Computed properties of HfZr3Ga4Sb4 (I4mm)

HfZr3Ga4Sb4 was modelled from TiGaSb (P4/nmm) by replacing 25% of the Ti by Hf in an ordered pattern, then replacing Ti by Zr.

The geometry is from r2SCAN (our DFT code, 500 eV cutoff) under symmetry constraints. Values from the hybrid HSE06 (our DFT code), PBEsol (our DFT code) and the machine-learned potential PET-MAD-S 1.6 follow a separate relaxation.

Computing times, on virtual CPUs of a shared AMD EPYC server
Method | k-points | One run
r2SCAN (our DFT code) | 6×6×6 | 1.9 min on 1 CPU
PBEsol (our DFT code) | 6×6×6 | 66 s on 1 CPU
r2SCAN+rVV10 (our DFT code) | 6×6×6 | 82 s on 1 CPU
OFR2 (VASP) | 6×6×6 | not given
HSE06 (our DFT code) | 6×6×6 | 71 s on 12 CPUs
HISS (our DFT code) | 6×6×6 | 92 s on 12 CPUs
PET-MAD-S 1.6 | n/a | under 1 s on 1 CPU
One run is the wall time to compute the 12-atom cell from scratch, at fixed geometry with those k-points, plus any analysis of its bands, orbitals and charges, which differs between methods.

HSE06 tends to make a metal's bands too wide and its moments too large, so a GGA is often nearer to measurement. The density of states is a broadened average over interpolated bands, and can be 20% or more from the value at the Fermi level itself.

data_HfZr3Ga4Sb4
_symmetry_space_group_name_H-M 'I4mm'
_symmetry_Int_Tables_number 107
_cell_length_a 5.562
_cell_length_b 5.562
_cell_length_c 16.833
_cell_angle_alpha 90
_cell_angle_beta 90
_cell_angle_gamma 90
loop_
_atom_site_label
_atom_site_fract_x
_atom_site_fract_y
_atom_site_fract_z
Hf1 0 0 0.8833
Zr1 0 0 0.3842
Zr2 0 0.5 0.1173
Ga1 0.25 0.25 0.2504
Sb1 0 0 0.0678
Sb2 0 0 0.5708
Sb3 0 0.5 0.429

At 0 K, r2SCAN finds no imaginary vibration at the zone centre.

Property | r2SCAN | HSE06 | PBEsol | PET-MAD-S 1.6
Formation energy (eV/atom) | −0.475 | −0.493 | −0.478 | −0.505
Volume per atom (Å³) | 21.70 | 21.56 | 20.98 | 21.52
Bulk modulus (GPa) | n/a | n/a | 97 | 82
Density of states within 0.4 eV of E_F (states/eV per atom) | 0.60 | 0.52 | 0.65 | n/a
Highest phonon at Γ (cm⁻¹) | 219 | n/a | 223 | 216

It has no band gap in r2SCAN. It has none in HSE06 or HISS either.